Relaxed structures: SrScAgTe3

Films of SrScAgTe3 were cut with (001), (010) or (100) faces. Each has the bulk's composition, and bare surfaces. Indices refer to the conventional cell of the ordered crystal (P21/m). The in-plane lattice was held at the bulk's, and all atoms relaxed.

SrScAgTe3 (P21/m), relaxed in HSE06:
{"group": "P2_1/m", "cell": {"a": 8.638, "b": 4.327, "c": 9.893, "beta": 104.93}, "sites": [["Ag", "2e", 0.0816, 0.75, 0.0877], ["Sc", "2e", 0.3222, 0.25, 0.336], ["Sr", "2e", 0.2039, 0.75, 0.7574], ["Te", "2e", 0.1013, 0.75, 0.3736], ["Te", "2e", 0.27, 0.25, 0.0315], ["Te", "2e", 0.4395, 0.25, 0.6453]]}

The (001) surface of SrScAgTe3 (P21/m), 9.5 Å film, relaxed in HSE06:
12
Lattice="8.6478 0 0 0 4.3295 0 0 0 20.092" pbc="T T F"
Te 5.881 1.082 6.407
Te 2.006 1.082 6.505
Sc 3.898 3.247 7.05
Sr 8.314 3.247 7.602
Ag 5.506 1.082 9.168
Te 3.746 3.247 9.865
Te 8.241 1.082 10.227
Ag 6.481 3.247 10.924
Sr 3.673 1.082 12.49
Sc 8.089 1.082 13.042
Te 1.333 3.247 13.587
Te 6.106 3.247 13.685

The (001) surface of SrScAgTe3 (P21/m), 9.5 Å film, relaxed in PBEsol:
12
Lattice="8.3715 0 0 0 4.2588 0 0 0 20.092" pbc="T T F"
Te 5.78 1.065 6.443
Te 1.945 1.065 6.507
Sc 3.815 3.194 7.058
Sr 8.079 3.194 7.669
Ag 5.34 1.065 9.168
Te 3.572 3.194 9.839
Te 8.032 1.065 10.253
Ag 6.264 3.194 10.924
Sr 3.525 1.065 12.423
Sc 7.789 1.065 13.034
Te 1.288 3.194 13.585
Te 5.823 3.194 13.649

The (001) surface of SrScAgTe3 (P21/m), 9.5 Å film, relaxed in r2SCAN:
12
Lattice="8.6748 0 0 0 4.3318 0 0 0 20.092" pbc="T T F"
Te 5.909 1.083 6.424
Te 2.009 1.083 6.504
Sc 3.909 3.249 7.05
Sr 8.339 3.249 7.593
Ag 5.532 1.083 9.189
Te 3.752 3.249 9.866
Te 8.272 1.083 10.226
Ag 6.492 3.249 10.903
Sr 3.686 1.083 12.499
Sc 8.116 1.083 13.042
Te 1.34 3.249 13.588
Te 6.115 3.249 13.668

The (010) surface of SrScAgTe3 (P21/m), 8.5 Å film, relaxed in HSE06:
24
Lattice="9.8833 -0.0279 0 -2.2074 8.3614 0 0 0 19.389" pbc="T T F"
Te 6.615 7.159 5.606
Te 2.313 4.728 6.212
Te 3.498 0.788 6.297
Ag 0.799 0.629 6.58
Sr 6.845 1.296 6.703
Sc 4.748 5.696 7.047
Sc 2.668 2.707 8.221
Sr 0.741 6.605 8.31
Te -0.308 2.27 8.615
Ag 6.97 7.572 8.595
Te 5.522 3.625 8.681
Te 4.158 7.509 9.042
Te 3.518 0.824 10.347
Te 2.154 4.709 10.708
Ag 0.706 0.762 10.794
Te 7.984 6.064 10.774
Sr 6.935 1.729 11.079
Sc 5.008 5.627 11.168
Sc 2.928 2.637 12.342
Sr 0.831 7.037 12.686
Ag 6.877 7.705 12.809
Te 4.178 7.545 13.092
Te 5.363 3.605 13.177
Te 1.061 1.174 13.783

The (010) surface of SrScAgTe3 (P21/m), 8.5 Å film, relaxed in PBEsol:
24
Lattice="9.8636 -0.0017 0 -2.1815 8.0823 0 0 0 19.389" pbc="T T F"
Te 6.76 6.896 5.759
Te 2.38 4.601 6.221
Te 3.5 0.712 6.343
Sr 6.898 1.32 6.729
Ag 0.841 0.641 6.757
Sc 4.77 5.551 7.145
Sc 2.662 2.619 8.248
Sr 0.577 6.273 8.268
Te -0.32 2.311 8.63
Te 5.504 3.477 8.748
Ag 6.957 7.334 8.675
Te 4.191 7.384 9.093
Te 3.492 0.697 10.296
Te 2.178 4.603 10.641
Ag 0.725 0.746 10.714
Te 8.002 5.769 10.759
Sr 7.106 1.807 11.121
Sc 5.02 5.461 11.141
Sc 2.912 2.529 12.244
Ag 6.841 7.439 12.632
Sr 0.784 6.761 12.66
Te 4.182 7.368 13.046
Te 5.302 3.48 13.168
Te 0.922 1.184 13.63

The (010) surface of SrScAgTe3 (P21/m), 8.5 Å film, relaxed in r2SCAN:
24
Lattice="9.8952 -0.0226 0 -2.2056 8.3899 0 0 0 19.389" pbc="T T F"
Te 6.695 7.168 5.641
Te 2.354 4.766 6.201
Te 3.503 0.786 6.267
Ag 0.823 0.614 6.669
Sr 6.873 1.296 6.698
Sc 4.793 5.718 7.069
Sc 2.685 2.715 8.19
Sr 0.726 6.623 8.293
Te -0.31 2.308 8.604
Ag 7.017 7.597 8.626
Te 5.544 3.622 8.678
Te 4.195 7.547 9.05
Te 3.494 0.82 10.339
Te 2.146 4.746 10.711
Ag 0.672 0.771 10.763
Te 7.999 6.059 10.785
Sr 6.964 1.744 11.096
Sc 5.005 5.652 11.199
Sc 2.897 2.649 12.32
Sr 0.816 7.071 12.691
Ag 6.866 7.754 12.72
Te 4.187 7.581 13.122
Te 5.336 3.602 13.188
Te 0.995 1.199 13.748

The (100) surface of SrScAgTe3 (P21/m), 16.2 Å film, relaxed in HSE06:
24
Lattice="4.3295 0 0 0 9.8833 0 0 0 28.154" pbc="T T F"
Te 3.247 2.83 6.165
Te 3.247 7.896 7.53
Sc 3.247 4.998 7.754
Sr 1.082 1.119 7.921
Ag 1.082 7.098 9.13
Te 1.082 4.306 9.462
Ag 3.247 8.418 10.486
Te 3.247 1.304 10.64
Sr 3.247 5.013 12.01
Te 1.082 7.526 12.149
Sc 1.082 0.513 12.476
Te 1.082 3.196 13.666
Te 3.247 0.134 14.488
Sc 3.247 2.817 15.678
Te 3.247 5.688 16.005
Sr 1.082 8.2 16.144
Te 1.082 2.026 17.514
Ag 1.082 4.795 17.668
Te 3.247 8.907 18.692
Ag 3.247 6.115 19.024
Sr 3.247 2.211 20.233
Sc 1.082 8.215 20.4
Te 1.082 5.317 20.624
Te 1.082 0.5 21.989

The (100) surface of SrScAgTe3 (P21/m), 16.2 Å film, relaxed in PBEsol:
24
Lattice="4.2588 0 0 0 9.8636 0 0 0 28.154" pbc="T T F"
Te 3.194 2.843 6.364
Te 3.194 7.897 7.76
Sc 3.194 5.009 7.949
Sr 1.065 1.073 8.06
Ag 1.065 7.028 9.348
Te 1.065 4.265 9.639
Te 3.194 1.285 10.673
Ag 3.194 8.403 10.652
Sr 3.194 5.024 12.116
Te 1.065 7.501 12.304
Sc 1.065 0.482 12.493
Te 1.065 3.154 13.656
Te 3.194 0.169 14.498
Sc 3.194 2.841 15.661
Te 3.194 5.686 15.85
Sr 1.065 8.163 16.038
Te 1.065 2.038 17.481
Ag 1.065 4.784 17.502
Te 3.194 8.922 18.515
Ag 3.194 6.159 18.806
Sr 3.194 2.251 20.094
Sc 1.065 8.178 20.205
Te 1.065 5.29 20.394
Te 1.065 0.481 21.79

The (100) surface of SrScAgTe3 (P21/m), 16.2 Å film, relaxed in r2SCAN:
24
Lattice="4.3318 0 0 0 9.8952 0 0 0 28.154" pbc="T T F"
Te 3.249 2.841 6.147
Te 3.249 7.931 7.509
Sc 3.249 5.021 7.733
Sr 1.083 1.108 7.907
Ag 1.083 7.136 9.125
Te 1.083 4.335 9.44
Ag 3.249 8.397 10.475
Te 3.249 1.278 10.621
Sr 3.249 5.01 11.994
Te 1.083 7.528 12.155
Sc 1.083 0.51 12.473
Te 1.083 3.205 13.66
Te 3.249 0.129 14.494
Sc 3.249 2.824 15.681
Te 3.249 5.701 15.999
Sr 1.083 8.219 16.16
Te 1.083 2.056 17.533
Ag 1.083 4.833 17.679
Te 3.249 8.894 18.714
Ag 3.249 6.093 19.029
Sr 3.249 2.226 20.247
Sc 1.083 8.209 20.422
Te 1.083 5.298 20.645
Te 1.083 0.493 22.007
